Crystal record: Sr2YV3O9 (P1)

The starting structure is that of Sr2LaFe3O9 (P-3m1), with Fe replaced by V, and La replaced by Y.

Method
VASP relaxed the atoms and the lattice in PBE+U, with PBE PAW potentials (O, V_pv, Sr_sv, Y_sv), a 520 eV cutoff, Gaussian smearing of 0.05 eV, U = 3.25 eV on V d and 5×5×4 k-points along the computed cell's own vectors. r2SCAN was run once at that geometry, with no U, from the same starting spins. The spins are collinear and spin–orbit coupling is left out, so no moment has an orbital part. An atom's moment is the part within a sphere round it, so the atoms' moments needn't add up to the cell's. In a test, such moments on V to Ni lay typically 0.2 to 0.4 μB from measured ordered moments. In a test, a search of spin orders like the one below ended with antiparallel spins for three in four known antiferromagnets, and with parallel ones for seven in eight ferromagnets.

Computing times, on virtual CPUs of a shared server
Method | k-points | Work | Runs | Total CPU time
PBE+U (VASP) | 5×5×4 | 1 cell of 15 atoms, relaxed | 35 | 15 h
r2SCAN (VASP) | 5×5×4 | 1 cell of 15 atoms, fixed geometry | 1 | 52 min
A total includes any relaxation, mostly from another method's geometry, and further runs for band edges, spin states, other properties or references, whose cells and meshes can differ.

The PBE+U formation energy is against the pure elements, each relaxed by the same method but with no U on V. It includes the fitted corrections of Wang et al. (2021) that the Materials Project uses: −0.687 eV for each O and −1.700 eV for each V. In a test on known compounds, such values lay typically 0.05 eV per atom from measured enthalpies, and over 0.18 in one case of ten. It doesn't show whether the crystal is stable against other compounds.

Structure
The crystal is triclinic, P1 (No. 1), with a = 5.556 Å, b = 5.571 Å, c = 6.785 Å, α = 88.9°, β = 88.9°, γ = 60.3°. These and the sites are of the conventional cell, and the computed one has 15 atoms.

Element | Site | Position | Spin moment in PBE+U (μB) | Spin moment in r2SCAN (μB)
O | 1a | 0.1175, 0.7304, 0.8101 | −0.04 | −0.04
O | 1a | 0.5682, 0.0014, 0.4972 | 0.01 | 0.01
O | 1a | 0.8366, 0.2762, 0.2139 | −0.02 | −0.02
O | 1a | 0.1605, 0.1945, 0.8555 | −0.02 | −0.04
O | 1a | 0.4772, 0.5597, 0.5157 | 0.02 | 0.02
O | 1a | 0.8312, 0.7960, 0.1545 | 0.03 | 0.04
O | 1a | 0.0203, 0.5014, 0.4866 | 0.00 | −0.01
O | 1a | 0.3184, 0.8130, 0.1789 | −0.01 | −0.01
O | 1a | 0.6474, 0.2280, 0.8560 | −0.01 | −0.02
V | 1a | 0.9930, 0.0091, 0.9896 | 1.06 | 1.12
V | 1a | 0.3364, 0.3429, 0.6773 | 1.80 | 1.64
V | 1a | 0.6750, 0.6503, 0.3361 | −0.94 | −0.86
Sr | 1a | 0.3437, 0.3090, 0.1736 | 0.00 | 0.00
Sr | 1a | 0.6615, 0.6806, 0.8271 | 0.00 | 0.00
Y | 1a | 0.0078, 0.9308, 0.4597 | 0.00 | 0.00

Results
Property | Method and value
Net spin moment of the 15-atom cell | PBE+U gives 2.00 μB, r2SCAN gives 1.98 μB
Formation energy | PBE+U gives −2.995 eV/atom
Volume | PBE+U gives 12.16 Å³ per atom

In PBE+U the state given has antiparallel spins that don't cancel, and a gap at the computed k-points. Its spins started with sizes of 3 μB on V. The crystal was first relaxed from a start with parallel spins, and two other patterns of signs were then tried at that geometry. The lower lay 50 meV per atom of V below the first state, so it was relaxed in its turn and was taken further. The first had parallel spins, with a net moment of 4.00 μB for this cell. An order that wasn't tried may lie lower. While the symmetry was kept, the lowest of these states had partly filled d levels and no gap. So it was relaxed again with no symmetry, which lets the d orbitals fill otherwise. That lowered it by 61 meV per atom, and gave the structure and values here. The orders weren't compared again. Any distortions of under 0.02 Å were then averaged out. The crystal started in the space group P-3m1 and ended in P1. That change may belong to this one state at 0 K, and need not be seen in a sample.